Relaxed structures: CdTe

In CdTe, a fraction x of the Cd atoms was replaced by Mg. Every composition used one cell of 8 atoms with 4 of these sites, and the atoms and the lattice relaxed.

CdTe (Cmc21), relaxed in PBEsol (VASP):
{"group": "Cmc2_1", "cell": {"a": 4.588, "b": 7.937, "c": 7.52}, "sites": [["Cd", "4a", 0, 0.3334, 0.5003], ["Te", "4a", 0, 0.3331, 0.8747]]}

CdTe (Cmc21), relaxed in PBE (GPAW):
{"group": "Cmc2_1", "cell": {"a": 4.662, "b": 8.069, "c": 7.643}, "sites": [["Cd", "4a", 0, 0.3334, 0.9997], ["Te", "4a", 0, 0.3332, 0.6253]]}

MgCd3Te4 (Cm), relaxed in PBEsol (VASP):
{"group": "Cm", "cell": {"a": 16.959, "b": 4.584, "c": 7.92, "beta": 117.83}, "sites": [["Cd", "2a", 0.0001, 0, 0.3339], ["Cd", "2a", 0.2493, 0, 0.9152], ["Cd", "2a", 0.2496, 0.5, 0.4175], ["Mg", "2a", 0.0007, 0.5, 0.8331], ["Te", "2a", 0.0616, 0, 0.7306], ["Te", "2a", 0.0621, 0.5, 0.2269], ["Te", "2a", 0.3124, 0.5, 0.1456], ["Te", "2a", 0.3142, 0, 0.6473]]}

MgCd3Te4 (Cm), relaxed in PBE (GPAW):
{"group": "Cm", "cell": {"a": 17.209, "b": 4.65, "c": 8.038, "beta": 117.84}, "sites": [["Cd", "2a", 0.0003, 0, 0.3337], ["Cd", "2a", 0.2489, 0, 0.9149], ["Cd", "2a", 0.25, 0.5, 0.4179], ["Mg", "2a", 0.0006, 0.5, 0.8332], ["Te", "2a", 0.0609, 0, 0.7308], ["Te", "2a", 0.0623, 0.5, 0.226], ["Te", "2a", 0.3123, 0.5, 0.1454], ["Te", "2a", 0.3147, 0, 0.6483]]}

MgCdTe2 (Cm), relaxed in PBEsol (VASP):
{"group": "Cm", "cell": {"a": 16.896, "b": 4.579, "c": 7.9, "beta": 117.7}, "sites": [["Cd", "2a", 0.2496, 0, 0.9153], ["Cd", "2a", 0.4999, 0.5, 0.3325], ["Mg", "2a", 0, 0.5, 0.8334], ["Mg", "2a", 0.2504, 0.5, 0.4195], ["Te", "2a", 0.0613, 0, 0.7301], ["Te", "2a", 0.0638, 0.5, 0.2281], ["Te", "2a", 0.3118, 0.5, 0.1472], ["Te", "2a", 0.3133, 0, 0.6438]]}

Mg3CdTe4 (Cm), relaxed in PBE (GPAW):
{"group": "Cm", "cell": {"a": 17.058, "b": 4.622, "c": 7.991, "beta": 117.92}, "sites": [["Cd", "2a", 0.2506, 0.5, 0.4171], ["Mg", "2a", 0.2502, 0, 0.9176], ["Mg", "2a", 0.4987, 0.5, 0.3308], ["Mg", "2a", 0.4998, 0, 0.8339], ["Te", "2a", 0.1859, 0, 0.5225], ["Te", "2a", 0.1872, 0.5, 0.017], ["Te", "2a", 0.4374, 0, 0.104], ["Te", "2a", 0.4402, 0.5, 0.6071]]}

MgTe (Cmc21), relaxed in PBE (GPAW):
{"group": "Cmc2_1", "cell": {"a": 4.607, "b": 7.975, "c": 7.495}, "sites": [["Mg", "4a", 0, 0.1666, 0.9993], ["Te", "4a", 0, 0.1667, 0.3757]]}
